Relaxed structures: Mg3Al2N4

The amount of Na in Mg3Al2N4 was varied, by putting it in place of one Mg atom (12-fold site) in cells of 36 and 18 atoms. In each cell the atoms and the lattice relaxed.

Na substituting for Mg (12-fold site) in Mg3Al2N4 (C2/c), 8.33% Na, spin-polarized, relaxed in PBE (VASP):
{"group": "C2", "cell": {"a": 14.895, "b": 7.23, "c": 10.069, "beta": 131.93}, "sites": [["Al", "4c", 0.0688, 0.747, 0.2581], ["Al", "4c", 0.0742, 0.2476, 0.7606], ["Al", "4c", 0.1745, 0.0015, 0.4824], ["Al", "4c", 0.1784, 0.4991, 0.9895], ["Mg", "2b", 0, 0.022, 0.5], ["Mg", "4c", 0.1039, 0.2561, 0.2143], ["Mg", "4c", 0.1104, 0.748, 0.7255], ["Mg", "4c", 0.143, 0.0006, 0.0332], ["Mg", "4c", 0.1431, 0.5026, 0.5278], ["Mg", "4c", 0.2489, 0.7216, 0.2518], ["N", "4c", 0.0887, 0.7886, 0.467], ["N", "4c", 0.0888, 0.2177, 0.4488], ["N", "4c", 0.0952, 0.2803, 0.9695], ["N", "4c", 0.0964, 0.7237, 0.9446], ["N", "4c", 0.1554, 0.9622, 0.2741], ["N", "4c", 0.1606, 0.4615, 0.7806], ["N", "4c", 0.1607, 0.0321, 0.7941], ["N", "4c", 0.1637, 0.5345, 0.3135], ["Na", "2a", 0, 0.5285, 0]]}

Na substituting for Mg (12-fold site) in Mg3Al2N4 (C2/c), 16.7% Na, relaxed in PBE (VASP):
18
Lattice="-5.6102 0 -0.0226 0.0492 -3.5967 5.0714 0.0492 3.5967 5.0714" pbc="T T T"
Al -2.221 -0.902 3.126
Al -4.981 0.87 3.169
N -3.132 0.72 3.532
N -0.427 -0.664 3.63
N -3.137 -2.479 3.764
Mg -5.34 -2.673 3.895
N -0.339 2.423 3.864
Mg -2.531 2.719 3.91
Na -4.158 -0.725 5.054
Mg -1.353 0.693 5.066
Mg -2.977 -2.673 6.214
Mg -0.175 2.719 6.222
N -5.18 -2.479 6.345
N -2.368 2.423 6.268
N -2.28 -0.664 6.502
N -5.185 0.72 6.577
Al -3.336 0.87 6.94
Al -0.486 -0.902 7.006
